Monoclinic Fe2SO4 from first principles

The starting structure is that of Cu2SeO4 (P21/c), with Cu replaced by Fe, and Se replaced by S.

Method
VASP relaxed the atoms and the lattice in PBE+U, with PBE PAW potentials (O, S, Fe_pv), a 520 eV cutoff, Gaussian smearing of 0.05 eV, U = 5.3 eV on Fe d and 4×4×3 k-points along the computed cell's own vectors. r2SCAN was run once at that geometry, with no U, from the same starting spins. The spins are collinear and spin–orbit coupling is left out, so no moment has an orbital part. An atom's moment is the part within a sphere round it, so the atoms' moments needn't add up to the cell's. In a test, such moments on V to Ni lay typically 0.2 to 0.4 μB from measured ordered moments. In a test, a search of spin orders like the one below ended with antiparallel spins for three in four known antiferromagnets, and with parallel ones for seven in eight ferromagnets.

Computing times, on virtual CPUs of a shared Intel Xeon server
Method | k-points | Work | Runs | Total CPU time
PBE+U (VASP) | 4×4×3 | 1 cell of 28 atoms, relaxed | 7 | 26 h
r2SCAN (VASP) | 4×4×3 | 1 cell of 28 atoms, fixed geometry | 1 | 16 h
A total includes any relaxation, mostly from another method's geometry, and further runs for band edges, spin states, other properties or references, whose cells and meshes can differ.

The relaxed crystal lies within 0.1 Å of the higher symmetry Pnma. In a test of crystals so near a higher symmetry, about one in twenty had stopped over 1 meV per atom short of its minimum. The PBE+U formation energy is against the pure elements, each relaxed by the same method but with no U on Fe. It includes the fitted corrections of Wang et al. (2021) that the Materials Project uses: −0.687 eV for each O and −2.256 eV for each Fe. In a test on known compounds, such values lay typically 0.05 eV per atom from measured enthalpies, and over 0.18 in one case of ten. It doesn't show whether the crystal is stable against other compounds.

Structure
The crystal is monoclinic (P21/c). Its 28-atom cell in extended XYZ format, in Å:
28
Lattice="6.8412 0 -0.1256 0 6.634 0 -6.6465 0 8.7328" pbc="T T T"
O -0.466 1.685 1.162
O 0.66 4.949 7.445
O 1.783 0.511 3.621
O -1.594 3.187 5.31
O 3.926 1.679 1.094
O -0.408 4.996 3.147
O 1.729 0.13 0.943
O -3.789 1.632 5.529
O -1.588 6.123 4.986
O -1.535 6.504 7.664
O 3.984 5.002 3.078
O 0.603 1.638 5.46
O 1.735 3.828 0.62
O -3.732 4.955 7.514
O -1.541 2.806 7.987
O 1.788 3.447 3.297
S 1.821 0.701 5.151
S -1.627 5.933 3.456
S -4.95 4.018 7.823
S 5.145 2.616 0.785
Fe 1.769 1.999 1.836
Fe 1.749 5.316 2.404
Fe -1.574 4.635 6.771
Fe -3.323 3.317 4.366
Fe 0 0 0
Fe 3.421 0 -0.063
Fe 0.097 3.317 4.304
Fe -1.555 1.318 6.203

Spin moments in μB, in the same order of atoms:
PBE+U: −0.01 −0.01 0.00 0.00 0.04 −0.04 0.00 0.01 0.00 0.00 0.01 −0.04 0.00 0.04 0.00 0.00 0.00 0.00 0.00 0.00 3.75 −3.75 3.75 3.73 −3.73 3.72 −3.72 −3.75
r2SCAN: −0.02 −0.02 0.00 0.00 0.06 −0.06 0.00 0.02 0.00 0.00 0.02 −0.06 0.00 0.06 0.00 0.00 0.00 0.00 0.00 0.00 3.63 −3.63 3.63 3.61 −3.61 3.59 −3.59 −3.63

Results
Net spin moment of the 28-atom cell: PBE+U gives 0.00 μB, r2SCAN gives 0.00 μB
Formation energy: PBE+U gives −1.582 eV/atom
Volume: PBE+U gives 13.96 Å³ per atom

In PBE+U the state given has antiparallel spins that cancel, and a gap at the computed k-points. Its spins started with sizes of 5 μB on Fe. The crystal was first relaxed from a start with parallel spins, and two other patterns of signs were then tried at that geometry. The lower lay 21 meV per atom of Fe below the first state, so it was relaxed in its turn and is the one given. The first had parallel spins, with a net moment of 32.00 μB for this cell. An order that wasn't tried may lie lower. The relaxation kept the symmetry of the atoms and their starting spins. Any distortions of under 0.02 Å were then averaged out.